Relaxed structures: GeBi2S2Te2

Sheets with different numbers of (0001) layers were taken from layered GeBi2S2Te2, stacked as in the bulk. Indices refer to the conventional cell of the ordered crystal (R3m). Each sheet stands free in vacuum, and its atoms and in-plane lattice relaxed.

GeBi2S2Te2 (R3m), relaxed in rev-vdW-DF2 (Quantum ESPRESSO):
{"group": "R3m", "cell": {"a": 4.157, "c": 39.855}, "sites": [["Bi", "3a", 0, 0, 0.0047], ["Bi", "3a", 0, 0, 0.428], ["Ge", "3a", 0, 0, 0.5666], ["S", "3a", 0, 0, 0.1294], ["S", "3a", 0, 0, 0.7161], ["Te", "3a", 0, 0, 0.2914], ["Te", "3a", 0, 0, 0.8638]]}

A sheet of GeBi2S2Te2 (R3m), 1 layer, relaxed in rev-vdW-DF2 (Quantum ESPRESSO):
7
Lattice="4.1301 0 0 -2.065 3.5767 0 0 0 23.5743" pbc="T T F"
Te 0 0 6.437
Ge 0 2.384 7.892
Te 2.065 1.192 10.238
Bi 0 0 12.114
S 0 2.384 13.905
Bi 2.065 1.192 15.745
S 0 0 17.126

A sheet of GeBi2S2Te2 (R3m), 2 layers, relaxed in rev-vdW-DF2 (Quantum ESPRESSO):
14
Lattice="4.1432 0 0 -2.0716 3.5881 0 0 0 36.8164" pbc="T T F"
Te 0 0 6.385
Ge 0 2.392 7.832
Te 2.072 1.196 10.17
Bi 0 0 12.035
S 0 2.392 13.829
Bi 2.072 1.196 15.641
S 0 0 17.036
Te 0 2.392 19.778
Ge 2.072 1.196 21.226
Te 0 0 23.562
Bi 0 2.392 25.433
S 2.072 1.196 27.212
Bi 0 0 29.048
S 0 2.392 30.421
